Crystal record: Ni4GePt (P-6m2)

Ni4GePt was modelled from Ni4GeSi (P-6m2; itself made from Ni2Ge by substitution) by replacing Si by Pt.

VASP relaxed the cell in r2SCAN, with PBE PAW potentials (Ni, Ge_d, Pt), a 500 eV cutoff, Gaussian smearing of 0.1 eV. That geometry also served for all-electron LDA (VWN) (FLEUR). A copy was also relaxed with PBEsol (VASP) and the machine-learned potential SevenNet-l3i5.

Computing times, on virtual CPUs of a shared AMD EPYC server
Method | k-points | One run
r2SCAN (VASP) | 11×11×7 | not given
r2SCAN (GPAW) | 11×11×7 | 2.3 min on 8 CPUs
PBEsol (VASP) | 11×11×7 | not given
LDA (VWN) (FLEUR) | 11×11×7 | not given
rSCAN (GPAW) | 11×11×7 | 7.7 min on 2 CPUs
SevenNet-l3i5 | n/a | under 1 s on 1 CPU
One run is the wall time to compute the 6-atom cell from scratch, at fixed geometry with those k-points, plus any analysis of its bands, orbitals and charges, which differs between methods.

A machine-learned potential finds that this structure, once disturbed, distorts and gains at least 76 meV per atom. The properties listed below are for a state with no moment on Ni. The density of states is a broadened average over interpolated bands, and can be 20% or more from the value at the Fermi level itself.

data_Ni4GePt
_symmetry_space_group_name_H-M 'P-6m2'
_symmetry_Int_Tables_number 187
_cell_length_a 4.087
_cell_length_b 4.087
_cell_length_c 5.004
_cell_angle_alpha 90
_cell_angle_beta 90
_cell_angle_gamma 120
loop_
_atom_site_label
_atom_site_fract_x
_atom_site_fract_y
_atom_site_fract_z
Pt1 0.3333 0.6667 0
Ni1 0.6667 0.3333 0
Ni2 0.3333 0.6667 0.5
Ni3 0 0 0.2516
Ge1 0.6667 0.3333 0.5

Property | Method and value
Formation energy (eV/atom) | r2SCAN gives −0.070, PBEsol gives −0.128, SevenNet-l3i5 gives −0.082
Volume per atom (Å³) | r2SCAN gives 12.06, PBEsol gives 11.93, SevenNet-l3i5 gives 12.33
Density of states at E_F (states/eV per atom) | r2SCAN gives 1.18, PBEsol gives 1.32, LDA (VWN) gives 1.35

It has no band gap in r2SCAN, and the states at the Fermi level are mainly Ni d.

At 0 K, SevenNet-l3i5 finds it unstable, with imaginary vibration at the zone centre (down to 67i cm⁻¹).